Relaxed structures from a DFT study of Hf on Al's site in Al2O3 (R-3c)

They can include metastable forms and reference structures, such as a clean host or a free molecule. Learned potentials proposed many of the starting structures, and made any amorphous part.

A periodic cell (Al75HfO114, charge -1), relaxed in r2SCAN:
190
Lattice="7.1392 9.6176 4.3319 11.8987 -1.3739 -4.3319 -4.7595 10.9915 -4.3319" pbc="T T T"
O 8.02 7.888 -7.539
O 5.197 9.718 -7.539
O 8.193 11.248 -7.539
Hf 7.136 9.618 -6.987
Al 7.153 6.797 -6.215
Al 4.685 11.014 -6.215
Al 9.571 11.043 -6.214
O 8.794 4.222 -5.407
O 6.208 5.465 -5.404
O 10.981 5.504 -5.417
O 8.803 6.732 -5.387
O 4.024 6.751 -5.417
O 1.652 8.345 -5.416
O 6.398 8.274 -5.382
O 11.176 8.356 -5.417
O 3.803 9.618 -5.388
O 8.669 9.649 -5.382
O 1.635 10.88 -5.407
O 6.342 10.93 -5.382
O 11.198 10.891 -5.404
O 4.004 12.499 -5.404
O 8.803 12.505 -5.387
O 6.21 13.748 -5.417
O 10.98 13.752 -5.407
O 8.777 15.005 -5.416
Al 7.144 4.113 -4.563
Al 11.904 4.157 -4.576
Al 0.024 8.219 -4.576
Al 4.748 8.229 -4.556
Al 9.534 8.244 -4.555
Al 2.365 12.364 -4.563
Al 7.128 12.381 -4.556
Al 11.901 12.378 -4.563
Al 9.482 16.478 -4.576
Al 11.883 1.467 -4.127
Al 4.756 5.487 -4.083
Al 9.514 5.498 -4.083
Al -2.295 9.582 -4.128
Al 2.38 9.618 -4.083
Al 7.136 9.618 -4.123
Al 11.905 9.622 -4.083
Al 4.749 13.746 -4.083
Al 9.515 13.738 -4.083
Al 11.822 17.804 -4.128
O 12.629 2.906 -3.251
O 3.107 5.385 -3.251
O 7.859 5.384 -3.251
O 12.624 5.404 -3.252
O 0.743 6.973 -3.252
O 10.252 6.983 -3.251
O -1.423 8.217 -3.251
O 8.065 8.248 -3.261
O 12.817 8.245 -3.25
O 5.486 9.499 -3.261
O 3.108 11.109 -3.251
O 7.859 11.106 -3.262
O 10.442 12.361 -3.251
O 5.485 15.224 -3.25
O 8.043 16.477 -3.252
O 10.203 17.731 -3.251
O 7.985 0.05 -3.23
O 10.238 1.257 -3.236
O 7.863 2.865 -3.246
O 5.679 4.116 -3.245
O 10.435 4.131 -3.242
O 5.477 6.966 -3.238
O 3.298 8.238 -3.25
O 0.735 9.505 -3.242
O 10.263 9.507 -3.238
O -1.655 11.113 -3.236
O 12.63 11.107 -3.245
O 0.926 12.365 -3.246
O 5.67 12.382 -3.237
O 3.101 13.631 -3.245
O 7.861 13.633 -3.25
O 12.621 13.623 -3.246
O -1.574 13.668 -3.23
O 14.999 15.136 -3.23
O 10.24 15.219 -3.242
O 12.827 16.485 -3.236
Al 4.751 2.753 -2.405
Al 9.514 2.757 -2.399
Al 14.282 2.764 -2.404
Al -2.372 6.857 -2.404
Al 2.389 6.87 -2.403
Al 7.135 6.884 -2.402
Al 11.89 6.88 -2.403
Al 0.007 10.99 -2.399
Al 4.769 10.986 -2.402
Al 9.505 10.985 -2.402
Al 14.274 10.986 -2.404
Al 2.384 15.116 -2.404
Al 7.131 15.104 -2.403
Al 11.89 15.107 -2.399
Al 9.5 19.233 -2.404
Al 4.747 -0.007 -1.93
Al 2.372 4.127 -1.938
Al 7.137 4.131 -1.923
Al 11.891 4.131 -1.929
Al 0.007 8.244 -1.929
Al 14.274 8.238 -1.938
Al 4.775 8.252 -1.911
Al 9.5 8.256 -1.911
Al 7.134 12.346 -1.912
Al 2.384 12.362 -1.924
Al 11.889 12.362 -1.924
Al 16.666 12.361 -1.93
Al -0.004 16.5 -1.93
Al 4.763 16.49 -1.938
Al 9.511 16.48 -1.929
O 4.055 1.5 -1.079
O 1.459 2.759 -1.095
O 6.223 2.756 -1.078
O 4.03 4.02 -1.088
O 8.787 4.013 -1.083
O -0.726 4.059 -1.081
O 1.655 5.616 -1.085
O 6.407 5.602 -1.085
O 11.166 5.608 -1.085
O 15.883 5.588 -1.081
O 8.603 6.846 -1.117
O 3.834 6.875 -1.082
O 13.343 6.872 -1.085
O 1.649 8.134 -1.085
O 6.413 8.128 -1.087
O 11.163 8.13 -1.083
O 15.915 8.131 -1.095
O 4.002 9.734 -1.117
O 8.789 9.737 -1.086
O 13.538 9.727 -1.088
O 1.457 10.991 -1.083
O 6.207 10.989 -1.087
O 10.979 10.995 -1.085
O 15.707 11.008 -1.079
O 4.022 12.258 -1.084
O 8.804 12.274 -1.117
O 13.536 12.258 -1.078
O 1.65 13.841 -1.078
O 6.412 13.849 -1.082
O 11.166 13.85 -1.083
O 3.841 15.107 -1.088
O 8.595 15.113 -1.085
O 1.647 16.346 -1.079
O 6.411 16.366 -1.085
O 4.035 17.965 -1.095
O 6.254 19.207 -1.081
Al 2.438 1.435 -0.224
Al 4.76 5.506 -0.244
Al 9.514 5.501 -0.246
Al 2.382 9.618 -0.246
Al 11.887 9.616 -0.244
Al 16.572 9.641 -0.224
Al 4.763 13.733 -0.244
Al 9.514 13.735 -0.246
Al 2.399 17.779 -0.224
Al 7.136 9.618 -0.067
Al 4.796 2.771 0.242
Al 2.382 6.877 0.242
Al 7.14 6.875 0.23
Al 11.888 6.871 0.242
Al 4.758 10.987 0.231
Al 9.511 10.993 0.231
Al 14.236 11.014 0.242
Al 2.377 15.068 0.242
Al 7.14 15.106 0.242
O 7.897 8.295 1.019
O 5.61 9.621 1.018
O 7.901 10.938 1.019
O 5.5 4.243 1.085
O 3.297 5.5 1.08
O 8.061 5.485 1.076
O 5.475 6.744 1.07
O 10.248 6.755 1.078
O 3.102 8.355 1.078
O 12.623 8.352 1.08
O 10.456 9.616 1.07
O 3.095 10.884 1.076
O 12.609 10.889 1.085
O 5.478 12.494 1.07
O 10.253 12.485 1.076
O 3.299 13.723 1.085
O 8.06 13.744 1.078
O 5.49 15.002 1.08
Al 4.799 8.28 1.87
Al 9.464 8.264 1.87
Al 7.145 12.312 1.871
O 6.154 8.105 3.22
O 8.939 9.524 3.22
O 6.317 11.226 3.221
Al 7.137 9.618 3.337

A periodic cell (Al75HfO114, charge -3), relaxed in r2SCAN:
190
Lattice="7.1392 9.6176 4.3319 11.8987 -1.3739 -4.3319 -4.7595 10.9915 -4.3319" pbc="T T T"
O 5.314 9.689 -7.646
O 8.226 11.102 -7.64
Hf 7.253 9.357 -6.824
Al 4.77 10.959 -6.257
Al 9.565 11.044 -6.295
Al 7.145 6.843 -6.141
Al 9.359 8.221 -5.825
O 11.161 8.354 -5.503
O 8.797 4.159 -5.427
O 11.015 5.449 -5.418
O 6.206 5.473 -5.399
O 8.838 6.573 -5.35
O 4.012 6.753 -5.401
O 1.643 8.349 -5.42
O 3.809 9.614 -5.405
O 1.65 10.892 -5.412
O 6.356 10.878 -5.351
O 11.184 10.895 -5.418
O 4.033 12.472 -5.423
O 8.794 12.495 -5.419
O 6.217 13.717 -5.411
O 10.979 13.746 -5.405
O 8.763 14.987 -5.413
O 6.302 8.3 -5.205
O 8.638 9.774 -5.233
Al 7.168 4.109 -4.568
Al 11.896 4.094 -4.569
Al -0.019 8.248 -4.581
Al 7.135 12.328 -4.563
Al 2.397 12.375 -4.578
Al 11.9 12.363 -4.562
Al 9.459 16.468 -4.572
Al 4.695 8.242 -4.499
Al 11.809 17.81 -4.188
Al 11.918 1.357 -4.094
Al 4.762 5.492 -4.083
Al 2.368 9.628 -4.104
Al 11.768 9.589 -4.082
Al 4.772 13.743 -4.093
Al 9.51 13.73 -4.092
Al 9.563 5.546 -4.022
Al 7.156 9.574 -3.997
Al -2.453 9.758 -4.007
O -1.424 11.297 -3.379
O 7.877 2.843 -3.255
O 12.623 2.859 -3.253
O 5.692 4.113 -3.26
O 3.105 5.383 -3.254
O 0.759 6.958 -3.262
O 12.788 8.241 -3.276
O 0.748 9.497 -3.262
O 3.115 11.111 -3.253
O 12.617 11.107 -3.263
O 0.985 12.408 -3.255
O 7.858 13.632 -3.253
O -1.582 13.731 -3.262
O 15.007 15.231 -3.267
O 12.776 16.492 -3.288
O 10.204 17.73 -3.261
O 8.023 0.016 -3.244
O 10.258 1.23 -3.248
O 10.441 4.091 -3.246
O 7.868 5.365 -3.234
O 12.626 5.366 -3.237
O 5.437 6.949 -3.174
O -1.413 8.16 -3.25
O 3.274 8.252 -3.241
O 5.454 9.508 -3.173
O 7.842 11.126 -3.2
O 5.665 12.38 -3.229
O 10.435 12.38 -3.242
O 3.132 13.642 -3.246
O 12.63 13.637 -3.246
O 5.484 15.221 -3.24
O 10.225 15.214 -3.237
O 8.043 16.482 -3.247
O 10.281 6.895 -3.13
O 7.965 8.238 -3.128
O 10.292 9.574 -3.123
Al 9.523 2.719 -2.408
Al 4.777 2.756 -2.428
Al 14.275 2.77 -2.406
Al -2.385 6.8 -2.399
Al 2.386 6.867 -2.408
Al 7.127 6.871 -2.368
Al 11.88 6.861 -2.388
Al 0.07 11.019 -2.435
Al 4.756 10.998 -2.389
Al 9.513 10.984 -2.377
Al 14.252 10.989 -2.422
Al 2.381 15.119 -2.408
Al 7.134 15.104 -2.408
Al 11.889 15.127 -2.414
Al 9.515 19.23 -2.415
Al 9.507 8.248 -2.097
Al 4.768 0.012 -1.94
Al 2.385 4.132 -1.946
Al 7.162 4.134 -1.93
Al 11.881 4.109 -1.922
Al 0.015 8.201 -1.95
Al 4.766 8.26 -1.878
Al 14.224 8.251 -1.948
Al 16.663 12.319 -1.924
Al 2.389 12.381 -1.928
Al 7.134 12.353 -1.915
Al 11.89 12.367 -1.928
Al -0.024 16.5 -1.937
Al 4.769 16.486 -1.929
Al 9.509 16.485 -1.93
O 4.108 1.558 -1.13
O 1.474 2.786 -1.108
O 6.259 2.773 -1.086
O -0.728 3.97 -1.079
O 4.049 4.04 -1.107
O 8.806 4.007 -1.082
O 1.649 5.602 -1.087
O 6.412 5.596 -1.08
O 15.803 5.558 -1.112
O 3.81 6.879 -1.079
O 8.582 6.873 -1.051
O 13.333 6.864 -1.095
O 1.635 8.127 -1.093
O 11.173 8.117 -1.073
O 15.839 8.137 -1.126
O 3.984 9.739 -1.077
O 13.52 9.736 -1.103
O 1.449 11 -1.107
O 6.195 11.002 -1.067
O 15.728 10.962 -1.089
O 4.02 12.261 -1.077
O 8.79 12.274 -1.089
O 13.553 12.255 -1.091
O 6.407 13.842 -1.079
O 1.653 13.855 -1.082
O 11.171 13.857 -1.082
O 3.84 15.107 -1.083
O 8.597 15.105 -1.088
O 1.637 16.362 -1.101
O 6.423 16.357 -1.087
O 4.068 17.935 -1.111
O 6.257 19.232 -1.096
O 11.184 5.566 -1.038
O 6.38 8.131 -1.002
O 8.779 9.733 -1.049
O 10.984 11.038 -1.043
Al 2.474 1.458 -0.286
Al 4.759 5.509 -0.253
Al 2.334 9.632 -0.252
Al 11.872 9.613 -0.265
Al 16.625 9.574 -0.251
Al 2.341 17.858 -0.297
Al 9.515 5.517 -0.247
Al 4.759 13.735 -0.235
Al 9.518 13.731 -0.245
Al 7.137 9.635 -0.149
O 2.827 19.544 0.055
Al 4.805 2.779 0.224
Al 2.351 6.86 0.231
Al 11.883 6.883 0.233
Al 4.743 10.984 0.242
Al 9.513 10.975 0.244
Al 14.269 10.985 0.229
Al 2.381 15.119 0.238
Al 7.145 15.104 0.235
Al 7.144 6.887 0.26
O 5.443 6.73 1.037
O 3.054 8.357 1.048
O 5.63 9.632 1.049
O 10.492 9.611 1.048
O 7.871 10.908 1.049
O 5.5 4.246 1.079
O 3.285 5.498 1.068
O 8.057 5.488 1.084
O 10.257 6.752 1.083
O 12.643 8.354 1.076
O 3.074 10.888 1.064
O 12.646 10.89 1.073
O 5.48 12.46 1.097
O 10.252 12.486 1.078
O 3.295 13.728 1.074
O 8.056 13.738 1.077
O 5.495 14.967 1.077
O 7.855 8.349 1.174
Al 4.698 8.263 1.817
Al 9.566 8.252 1.946
Al 7.156 12.314 1.919
Al 7.202 9.443 2.698
O 5.953 8.105 3.061
O 9.019 9.675 3.072
O 6.431 11.044 3.28

A periodic cell (Al75HfO114, charge -2, atomic moments summing to 0.7 μB), relaxed in r2SCAN:
190
Lattice="7.1392 9.6176 4.3319 11.8987 -1.3739 -4.3319 -4.7595 10.9915 -4.3319" pbc="T T T"
O 5.233 9.714 -7.597
O 8.201 11.289 -7.54
O 7.951 7.69 -7.431
Hf 7.229 9.539 -6.992
Al 7.126 6.75 -6.15
Al 4.742 10.976 -6.237
Al 9.581 11.026 -6.241
O 8.799 4.195 -5.387
O 6.19 5.427 -5.377
O 10.983 5.49 -5.412
O 4.015 6.735 -5.403
O 1.638 8.345 -5.407
O 11.184 8.348 -5.407
O 3.818 9.6 -5.398
O 8.707 9.636 -5.359
O 1.642 10.873 -5.405
O 6.377 10.905 -5.375
O 11.208 10.885 -5.398
O 4.027 12.473 -5.406
O 8.816 12.495 -5.384
O 6.219 13.736 -5.411
O 10.985 13.749 -5.399
O 8.776 14.997 -5.412
O 8.803 6.694 -5.342
O 6.401 8.245 -5.343
Al 11.906 4.144 -4.574
Al 4.752 8.217 -4.551
Al -0.024 8.251 -4.568
Al 2.386 12.353 -4.567
Al 7.14 12.36 -4.56
Al 11.896 12.366 -4.561
Al 9.482 16.467 -4.568
Al 7.148 4.085 -4.549
Al 9.543 8.225 -4.542
Al 11.892 1.453 -4.11
Al 4.752 5.472 -4.072
Al 9.518 5.48 -4.072
Al 2.38 9.606 -4.088
Al 7.143 9.604 -4.129
Al 11.906 9.613 -4.084
Al 4.764 13.734 -4.081
Al 9.513 13.725 -4.082
Al 11.828 17.794 -4.12
Al -2.436 9.668 -4.041
O 5.491 9.486 -3.254
O 3.12 11.096 -3.254
O 7.866 11.095 -3.256
O 10.442 12.348 -3.251
O 7.998 0.031 -3.232
O 10.243 1.253 -3.236
O 7.868 2.849 -3.238
O 12.632 2.915 -3.249
O 5.682 4.102 -3.236
O 10.437 4.119 -3.231
O 3.103 5.381 -3.246
O 7.86 5.366 -3.235
O 12.625 5.401 -3.248
O 5.475 6.948 -3.222
O 0.731 6.976 -3.245
O 10.259 6.969 -3.237
O -1.45 8.243 -3.236
O 3.299 8.229 -3.25
O 8.072 8.236 -3.247
O 12.821 8.236 -3.248
O 0.741 9.501 -3.239
O 10.275 9.492 -3.226
O 12.636 11.091 -3.241
O -1.568 11.162 -3.25
O 0.957 12.368 -3.242
O 5.677 12.37 -3.236
O 3.119 13.624 -3.241
O 7.859 13.626 -3.248
O 12.612 13.598 -3.239
O -1.554 13.684 -3.229
O 14.984 15.037 -3.204
O 5.487 15.219 -3.245
O 10.222 15.203 -3.232
O 12.778 16.438 -3.229
O 8.038 16.473 -3.243
O 10.202 17.721 -3.244
Al 4.757 2.742 -2.4
Al 9.519 2.735 -2.393
Al 14.285 2.755 -2.403
Al -2.39 6.854 -2.403
Al 2.381 6.87 -2.401
Al 7.14 6.873 -2.392
Al 11.894 6.871 -2.395
Al 0.035 10.992 -2.4
Al 4.778 10.973 -2.405
Al 9.51 10.972 -2.403
Al 14.28 10.964 -2.401
Al 2.39 15.109 -2.398
Al 7.126 15.099 -2.396
Al 11.866 15.083 -2.396
Al 9.508 19.23 -2.401
Al 4.744 -0.009 -1.924
Al 2.378 4.126 -1.937
Al 7.144 4.122 -1.914
Al 11.894 4.123 -1.925
Al -0.004 8.238 -1.929
Al 4.78 8.242 -1.908
Al 9.506 8.245 -1.903
Al 14.275 8.222 -1.941
Al 7.139 12.338 -1.912
Al 11.894 12.348 -1.923
Al 16.672 12.346 -1.924
Al 2.397 12.355 -1.927
Al -0.001 16.496 -1.923
Al 4.751 16.509 -1.915
Al 9.502 16.48 -1.918
O 4.077 1.515 -1.081
O 1.466 2.777 -1.099
O 6.241 2.751 -1.071
O -0.727 4.038 -1.072
O 4.042 4.024 -1.091
O 8.794 3.999 -1.074
O 1.657 5.615 -1.083
O 6.415 5.593 -1.074
O 11.168 5.598 -1.075
O 15.873 5.576 -1.078
O 8.61 6.834 -1.108
O 3.836 6.87 -1.079
O 13.344 6.861 -1.081
O 1.648 8.129 -1.085
O 6.419 8.118 -1.084
O 11.171 8.117 -1.079
O 15.905 8.118 -1.111
O 4.004 9.725 -1.121
O 8.796 9.728 -1.089
O 13.543 9.713 -1.089
O 1.468 10.984 -1.083
O 6.207 10.981 -1.094
O 10.987 10.988 -1.089
O 15.72 10.985 -1.078
O 4.031 12.249 -1.084
O 13.544 12.239 -1.075
O 8.812 12.271 -1.127
O 1.654 13.826 -1.074
O 6.414 13.844 -1.08
O 11.158 13.834 -1.079
O 3.845 15.096 -1.087
O 8.588 15.111 -1.078
O 1.645 16.329 -1.072
O 6.399 16.37 -1.072
O 4.007 17.992 -1.069
O 6.224 19.226 -1.081
Al 2.434 1.435 -0.227
Al 4.764 5.501 -0.237
Al 9.519 5.49 -0.23
Al 2.387 9.608 -0.245
Al 11.895 9.609 -0.243
Al 16.597 9.609 -0.234
Al 4.769 13.724 -0.237
Al 9.506 13.727 -0.242
Al 2.378 17.752 -0.176
Al 7.143 9.614 -0.063
Al 4.808 2.763 0.243
Al 2.383 6.869 0.244
Al 7.146 6.873 0.242
Al 4.765 10.978 0.229
Al 9.52 10.985 0.228
Al 14.254 10.992 0.247
Al 2.372 15.03 0.246
Al 7.138 15.11 0.25
Al 11.888 6.867 0.252
O 7.909 8.292 1.018
O 5.609 9.609 1.003
O 10.487 9.61 1.035
O 7.898 10.958 0.973
O 5.51 4.238 1.088
O 3.301 5.495 1.083
O 8.065 5.483 1.089
O 5.479 6.739 1.075
O 10.247 6.752 1.091
O 3.103 8.344 1.075
O 12.633 8.343 1.084
O 3.098 10.87 1.071
O 12.626 10.882 1.086
O 5.488 12.477 1.079
O 10.259 12.48 1.075
O 3.306 13.688 1.083
O 8.06 13.743 1.079
O 5.49 14.992 1.088
Al 4.805 8.28 1.88
Al 9.483 8.282 1.888
Al 7.159 12.29 1.885
O 8.988 9.646 3.056
O 6.136 8.097 3.232
O 6.36 11.174 3.243
Al 7.223 9.56 3.377

A periodic cell (Al75HfO114, atomic moments summing to 0.7 μB), relaxed in r2SCAN:
190
Lattice="7.1392 9.6176 4.3319 11.8987 -1.3739 -4.3319 -4.7595 10.9915 -4.3319" pbc="T T T"
O 7.987 7.923 -7.587
O 5.248 9.729 -7.587
O 8.182 11.199 -7.587
Hf 7.138 9.617 -6.906
Al 7.152 6.788 -6.234
Al 4.682 11.02 -6.234
Al 9.582 11.044 -6.234
O 8.795 4.223 -5.405
O 6.209 5.463 -5.405
O 10.981 5.497 -5.417
O 4.023 6.748 -5.413
O 8.802 6.741 -5.397
O 1.65 8.35 -5.417
O 6.4 8.257 -5.369
O 11.181 8.354 -5.413
O 3.816 9.615 -5.397
O 8.685 9.658 -5.369
O 1.64 10.88 -5.405
O 6.33 10.937 -5.369
O 11.202 10.889 -5.405
O 4.006 12.5 -5.405
O 8.798 12.496 -5.397
O 6.212 13.75 -5.413
O 10.982 13.748 -5.405
O 8.786 15.005 -5.417
Al 7.143 4.11 -4.561
Al 11.904 4.143 -4.574
Al 0.016 8.228 -4.574
Al 4.748 8.227 -4.559
Al 9.538 8.242 -4.559
Al 2.367 12.367 -4.561
Al 7.13 12.383 -4.559
Al 11.906 12.375 -4.561
Al 9.497 16.481 -4.574
Al 11.892 1.436 -4.123
Al 4.757 5.486 -4.085
Al 9.517 5.494 -4.086
Al -2.323 9.592 -4.123
Al 2.379 9.619 -4.086
Al 7.139 9.617 -4.111
Al 11.907 9.621 -4.085
Al 4.751 13.745 -4.085
Al 9.52 13.738 -4.086
Al 11.847 17.824 -4.123
O 12.631 2.892 -3.254
O 12.627 5.396 -3.252
O 0.739 6.974 -3.252
O -1.431 8.224 -3.254
O 8.05 16.481 -3.252
O 10.217 17.735 -3.254
O 8 0.036 -3.236
O 10.245 1.256 -3.244
O 7.865 2.863 -3.245
O 5.681 4.117 -3.242
O 10.44 4.125 -3.248
O 3.107 5.384 -3.25
O 7.865 5.386 -3.245
O 5.478 6.967 -3.231
O 10.249 6.981 -3.246
O 3.301 8.242 -3.246
O 8.065 8.249 -3.249
O 12.821 8.243 -3.25
O 0.731 9.504 -3.248
O 5.49 9.499 -3.249
O 10.264 9.504 -3.231
O -1.656 11.108 -3.244
O 3.111 11.104 -3.245
O 7.861 11.104 -3.249
O 12.631 11.104 -3.242
O 0.926 12.366 -3.245
O 5.674 12.381 -3.231
O 10.44 12.362 -3.245
O 3.105 13.63 -3.242
O 7.867 13.629 -3.246
O 12.625 13.623 -3.245
O -1.59 13.662 -3.236
O 5.488 15.225 -3.25
O 10.244 15.222 -3.248
O 15.006 15.154 -3.236
O 12.827 16.488 -3.244
Al 4.754 2.752 -2.402
Al 9.517 2.755 -2.403
Al 14.283 2.762 -2.407
Al -2.37 6.858 -2.408
Al 2.384 6.87 -2.405
Al 7.138 6.874 -2.405
Al 11.895 6.873 -2.405
Al 0.007 10.988 -2.403
Al 4.764 10.989 -2.405
Al 9.514 10.988 -2.405
Al 14.276 10.985 -2.402
Al 2.386 15.115 -2.402
Al 7.137 15.109 -2.405
Al 11.892 15.108 -2.403
Al 9.504 19.232 -2.408
Al 4.758 0.003 -1.927
Al 2.384 4.133 -1.935
Al 7.137 4.127 -1.92
Al 11.896 4.128 -1.927
Al 0.007 8.242 -1.927
Al 4.765 8.242 -1.92
Al 9.516 8.248 -1.92
Al 14.265 8.242 -1.935
Al 2.385 12.364 -1.92
Al 7.135 12.36 -1.92
Al 11.894 12.361 -1.92
Al 16.655 12.362 -1.927
Al 0.004 16.486 -1.927
Al 4.767 16.476 -1.935
Al 9.513 16.482 -1.927
O 4.038 1.492 -1.081
O 1.465 2.769 -1.108
O 6.217 2.752 -1.077
O -0.728 4.029 -1.087
O 4.034 4.019 -1.086
O 8.788 4.018 -1.082
O 1.654 5.614 -1.086
O 6.412 5.611 -1.078
O 11.166 5.609 -1.086
O 15.912 5.598 -1.087
O 3.838 6.873 -1.08
O 8.596 6.874 -1.081
O 13.348 6.868 -1.086
O 1.654 8.134 -1.086
O 6.413 8.135 -1.075
O 11.166 8.131 -1.081
O 15.906 8.127 -1.108
O 4.035 9.726 -1.081
O 8.786 9.729 -1.076
O 13.539 9.727 -1.087
O 1.465 10.989 -1.082
O 6.218 10.987 -1.076
O 10.971 10.991 -1.078
O 15.726 10.994 -1.082
O 4.033 12.249 -1.078
O 8.785 12.251 -1.081
O 13.544 12.252 -1.077
O 1.655 13.847 -1.077
O 6.413 13.848 -1.08
O 11.164 13.845 -1.082
O 3.843 15.105 -1.086
O 8.597 15.109 -1.086
O 1.653 16.365 -1.082
O 6.415 16.369 -1.086
O 4.046 17.955 -1.107
O 6.233 19.224 -1.087
Al 2.402 1.409 -0.247
Al 4.761 5.502 -0.241
Al 9.517 5.499 -0.244
Al 2.384 9.616 -0.244
Al 7.139 9.617 -0.219
Al 11.892 9.616 -0.241
Al 16.615 9.619 -0.247
Al 4.764 13.734 -0.241
Al 9.516 13.736 -0.244
Al 2.399 17.823 -0.246
Al 4.783 2.764 0.243
Al 2.381 6.872 0.238
Al 7.141 6.872 0.245
Al 11.895 6.869 0.238
Al 4.76 10.988 0.245
Al 9.515 10.992 0.245
Al 14.252 11.004 0.243
Al 2.381 15.084 0.243
Al 7.14 15.11 0.238
O 5.501 4.245 1.084
O 3.305 5.503 1.083
O 8.063 5.495 1.081
O 5.488 6.762 1.085
O 10.25 6.756 1.075
O 3.106 8.353 1.075
O 7.862 8.356 1.098
O 12.619 8.354 1.083
O 5.685 9.621 1.098
O 10.437 9.615 1.085
O 3.106 10.878 1.081
O 7.869 10.874 1.098
O 12.61 10.885 1.084
O 5.491 12.474 1.085
O 10.247 12.478 1.081
O 3.305 13.721 1.084
O 8.061 13.742 1.075
O 5.492 14.995 1.083
Al 4.754 8.248 1.915
Al 9.517 8.237 1.914
Al 7.145 12.367 1.915
Al 7.139 9.617 2.469
O 6.205 8.219 3.261
O 8.817 9.507 3.261
O 6.395 11.125 3.262

A periodic cell (Al31HfO48, charge -1), relaxed in r2SCAN:
80
Lattice="-4.7595 -8.2436 0 -9.5189 0 0 -4.7595 -2.7479 -8.6638" pbc="T T T"
Al -14.287 -8.22 -8.441
Al -9.528 -8.225 -8.391
Al -11.912 -4.096 -8.392
Al -7.144 -4.096 -8.392
O -11.236 -8.259 -7.673
O -6.257 -5.557 -7.67
O -11.093 -2.596 -7.667
O -13.408 -9.573 -7.575
O -8.507 -9.499 -7.572
O -15.898 -8.303 -7.575
O -13.554 -6.782 -7.575
O -8.818 -6.732 -7.566
O -10.975 -5.457 -7.568
O -13.525 -4.343 -7.574
O -8.79 -4.224 -7.567
O -6.555 -2.573 -7.571
Al -11.896 -6.826 -6.732
Al -7.17 -6.847 -6.732
Al -9.517 -2.743 -6.732
Al -16.55 -9.533 -6.287
Al -12.021 -9.524 -6.286
Al -14.291 -5.606 -6.287
Hf -4.77 -2.724 -6.317
Al -9.527 -5.471 -6.24
O -10.436 -9.305 -5.569
O -5.746 -4.344 -5.559
O -12.402 -2.761 -5.551
O -14.945 -9.69 -5.405
O -12.687 -8.057 -5.405
O -7.871 -8.126 -5.389
O -15.229 -6.917 -5.406
O -10.475 -6.778 -5.389
O -12.653 -5.58 -5.39
O -7.92 -5.64 -5.389
O -10.188 -3.997 -5.389
O -8.058 -2.711 -5.389
Al -9.545 -8.176 -4.56
Al -11.86 -4.106 -4.558
Al -7.176 -4.135 -4.559
Al -14.287 -8.22 -4.533
Al -7.147 -6.859 -4.084
Al -11.918 -6.839 -4.084
Al -9.515 -2.718 -4.083
Al -4.768 -2.722 -3.773
O -11.004 -8.207 -3.213
O -6.222 -8.22 -3.218
O -13.559 -6.96 -3.219
O -8.802 -6.951 -3.243
O -11.169 -5.359 -3.244
O -6.421 -5.383 -3.211
O -8.61 -4.107 -3.243
O -3.802 -4.134 -3.177
O -6.473 -2.855 -3.173
O -11.154 -2.825 -3.209
O -8.801 -1.233 -3.218
O -4.028 -1.181 -3.175
Al -9.527 -5.473 -2.413
Al -4.764 -5.489 -2.367
Al -7.164 -1.344 -2.369
Al -2.375 -1.34 -2.369
Al -14.287 -8.218 -1.89
Al -9.532 -8.205 -1.9
Al -11.893 -4.101 -1.9
Al -7.159 -4.107 -1.9
O -12.644 -8.34 -1.054
O -7.883 -8.319 -1.067
O -10.263 -6.718 -1.094
O -5.488 -6.74 -1.054
O -12.813 -5.473 -1.07
O -8.084 -5.485 -1.097
O -10.238 -4.216 -1.095
O -5.487 -4.203 -1.085
O -7.885 -2.626 -1.067
O -3.129 -2.608 -1.083
O -5.689 -1.362 -1.082
O -10.451 -1.338 -1.054
Al -11.902 -6.841 -0.23
Al -7.156 -6.841 -0.232
Al -9.529 -2.732 -0.23
Al -4.768 -2.726 -0.221
